LiIn2Te3I (Cm)

This crystal was built from AgIn2Se3I (Cm) by replacing Ag by Li, then replacing Se by Te.

VASP relaxed the cell in HSE06, with PBE PAW potentials (Li_sv, In_d, Te_GW, I_GW), a 520 eV cutoff, Gaussian smearing of 0.02 eV, 25% exact exchange screened at 0.2 1/Å, and energies, forces and stresses corrected to twice the k-points along each axis by r2SCAN's change. A copy was also relaxed with r2SCAN (VASP) and the machine-learned potential PET-OMAD-S.

Computing times, on virtual CPUs of a shared Intel Xeon server
Method | k-points | One run
HSE06 (VASP) | 4×4×2 | 6.9 min on 16 CPUs
r2SCAN (VASP) | 6×6×4 | 7.8 min on 2 CPUs
rSCAN (VASP) | 6×6×4 | 7.7 min on 2 CPUs
MGGAC (VASP) | 6×6×4 | 9 min on 2 CPUs
HSE12s (VASP) | 4×4×2 | 5.8 min on 16 CPUs
PET-OMAD-S | n/a | under 1 s on 1 CPU
One run is the wall time to compute the 7-atom cell from scratch, at fixed geometry with those k-points, plus any analysis of its bands, orbitals and charges, which differs between methods. Semilocal runs correct the energies, forces and stresses of HSE06 (VASP) for a coarse k-mesh, and a single run's time leaves them out.

Spin-orbit coupling is left out of the properties listed below, though the crystal holds I and Te. The formation energy's elemental references include the I2 molecule. The HSE06 k-mesh is coarse, which can put its gap about 0.05 eV off.

The crystal is monoclinic (Cm). Its primitive cell in JSON:
{"lattice_angstrom": [[7.4267, -2.2182, 0.0646], [7.4267, 2.2182, 0.0646], [-1.2717, 0.0, 7.8769]], "species": ["Te", "Te", "Te", "Li", "In", "In", "I"], "fractional": [[0.554, 0.554, 0.1957], [0.3032, 0.3032, 0.4886], [0.0627, 0.0627, 0.7059], [0.991, 0.991, 0.0077], [0.742, 0.742, 0.2829], [0.4974, 0.4974, 0.5154], [0.8044, 0.8044, 0.9737]]}

At 0 K, PET-OMAD-S finds no imaginary vibration in a supercell of 56 atoms.

Property | HSE06 | r2SCAN | PET-OMAD-S
Band gap (eV) | 1.99 | 1.54 | n/a
Formation energy (eV/atom) | −0.691 | −0.727 | −0.529
Volume per atom (Å³) | 37.13 | 36.85 | 35.07
Bulk modulus (GPa) | n/a | n/a | 16

In HSE06 the gap is direct; the valence edge is mainly Te p; the conduction edge is mainly Te p and In s. PBEsol in the program GPAW disagrees on the band gap, giving 1.02 eV.